Relaxed structures: As2SbTe3

In As2SbTe3, every Sb atom was replaced by P, Nb, In or W. Each began in the structure of As2SbTe3, and the atoms and the lattice relaxed within its symmetry.

As2SbTe3 (P-3m1), relaxed in r2SCAN+rVV10 (VASP):
{"group": "P-3m1", "cell": {"a": 4.114, "c": 23.538}, "sites": [["As", "2c", 0, 0, 0.13], ["As", "2d", "1/3", "2/3", 0.284], ["Sb", "2d", "1/3", "2/3", 0.5344], ["Te", "2c", 0, 0, 0.351], ["Te", "2d", "1/3", "2/3", 0.0638], ["Te", "2d", "1/3", "2/3", 0.7925]]}

As2SbTe3 (P-3m1), relaxed in rev-vdW-DF2 (VASP):
{"group": "P-3m1", "cell": {"a": 4.151, "c": 23.028}, "sites": [["As", "2c", 0, 0, 0.1272], ["As", "2d", "1/3", "2/3", 0.2849], ["Sb", "2d", "1/3", "2/3", 0.5357], ["Te", "2c", 0, 0, 0.3539], ["Te", "2d", "1/3", "2/3", 0.0589], ["Te", "2d", "1/3", "2/3", 0.7934]]}

As2SbTe3 (P-3m1), relaxed in LDA (SIESTA):
{"group": "P-3m1", "cell": {"a": 4.134, "c": 22.377}, "sites": [["As", "2c", 0, 0, 0.1262], ["As", "2d", "1/3", "2/3", 0.2862], ["Sb", "2d", "1/3", "2/3", 0.5364], ["Te", "2c", 0, 0, 0.3571], ["Te", "2d", "1/3", "2/3", 0.056], ["Te", "2d", "1/3", "2/3", 0.7932]]}

As2PTe3 (P-3m1), unstable to distortion according to a learned potential, relaxed in rev-vdW-DF2 (VASP):
{"group": "P-3m1", "cell": {"a": 3.999, "c": 22.276}, "sites": [["As", "2c", 0, 0, 0.1389], ["As", "2d", "1/3", "2/3", 0.3101], ["P", "2d", "1/3", "2/3", 0.5228], ["Te", "2c", 0, 0, 0.3837], ["Te", "2d", "1/3", "2/3", 0.0646], ["Te", "2d", "1/3", "2/3", 0.7762]]}

As2PTe3 (P-3m1), unstable to distortion according to a learned potential, relaxed in LDA (SIESTA):
{"group": "P-3m1", "cell": {"a": 3.98, "c": 21.745}, "sites": [["As", "2c", 0, 0, 0.1376], ["As", "2d", "1/3", "2/3", 0.3108], ["P", "2d", "1/3", "2/3", 0.5231], ["Te", "2c", 0, 0, 0.3862], ["Te", "2d", "1/3", "2/3", 0.0613], ["Te", "2d", "1/3", "2/3", 0.7765]]}

As2NbTe3 (P-3m1), unstable to distortion according to a learned potential, relaxed in rev-vdW-DF2 (VASP):
{"group": "P-3m1", "cell": {"a": 3.67, "c": 26.022}, "sites": [["As", "2c", 0, 0, 0.1279], ["As", "2d", "1/3", "2/3", 0.2892], ["Nb", "2d", "1/3", "2/3", 0.538], ["Te", "2c", 0, 0, 0.3905], ["Te", "2d", "1/3", "2/3", 0.0578], ["Te", "2d", "1/3", "2/3", 0.78]]}

As2NbTe3 (P-3m1), unstable to distortion according to a learned potential, relaxed in LDA (SIESTA):
{"group": "P-3m1", "cell": {"a": 3.67, "c": 25.213}, "sites": [["As", "2c", 0, 0, 0.1289], ["As", "2d", "1/3", "2/3", 0.2906], ["Nb", "2d", "1/3", "2/3", 0.538], ["Te", "2c", 0, 0, 0.3894], ["Te", "2d", "1/3", "2/3", 0.0565], ["Te", "2d", "1/3", "2/3", 0.7808]]}

As2WTe3 (P-3m1), unstable to distortion according to a learned potential, relaxed in r2SCAN+rVV10 (VASP) (doubtful: two programs disagree under rev-vdW-DF2):
{"group": "P-3m1", "cell": {"a": 3.849, "c": 23.123}, "sites": [["As", "2c", 0, 0, 0.1379], ["As", "2d", "1/3", "2/3", 0.3025], ["Te", "2c", 0, 0, 0.3861], ["Te", "2d", "1/3", "2/3", 0.064], ["Te", "2d", "1/3", "2/3", 0.7746], ["W", "2d", "1/3", "2/3", 0.5296]]}

As2WTe3 (P-3m1), unstable to distortion according to a learned potential, relaxed in rev-vdW-DF2 (VASP) (doubtful: two programs disagree under rev-vdW-DF2):
{"group": "P-3m1", "cell": {"a": 3.753, "c": 24.293}, "sites": [["As", "2c", 0, 0, 0.1334], ["As", "2d", "1/3", "2/3", 0.3004], ["Te", "2c", 0, 0, 0.3897], ["Te", "2d", "1/3", "2/3", 0.0594], ["Te", "2d", "1/3", "2/3", 0.7746], ["W", "2d", "1/3", "2/3", 0.5304]]}

As2WTe3 (P-3m1), unstable to distortion according to a learned potential, relaxed in LDA (SIESTA):
{"group": "P-3m1", "cell": {"a": 3.835, "c": 22.745}, "sites": [["As", "2c", 0, 0, 0.1338], ["As", "2d", "1/3", "2/3", 0.3014], ["Te", "2c", 0, 0, 0.3874], ["Te", "2d", "1/3", "2/3", 0.0564], ["Te", "2d", "1/3", "2/3", 0.7779], ["W", "2d", "1/3", "2/3", 0.529]]}

As2WTe3 (P-3m1), held on the lattice of As2SbTe3, relaxed in rev-vdW-DF2 (VASP):
{"group": "P-3m1", "cell": {"a": 4.163, "c": 22.756}, "sites": [["As", "2c", 0, 0, 0.1656], ["As", "2d", "1/3", "2/3", 0.319], ["Te", "2c", 0, 0, 0.4053], ["Te", "2d", "1/3", "2/3", 0.0999], ["Te", "2d", "1/3", "2/3", 0.7505], ["W", "2d", "1/3", "2/3", 0.523]]}

As2WTe3 (P-3m1), held on the lattice of As2SbTe3, relaxed in LDA (SIESTA):
{"group": "P-3m1", "cell": {"a": 4.143, "c": 22.213}, "sites": [["As", "2c", 0, 0, 0.1728], ["As", "2d", "1/3", "2/3", 0.3251], ["Te", "2c", 0, 0, 0.4124], ["Te", "2d", "1/3", "2/3", 0.1069], ["Te", "2d", "1/3", "2/3", 0.7436], ["W", "2d", "1/3", "2/3", 0.5154]]}
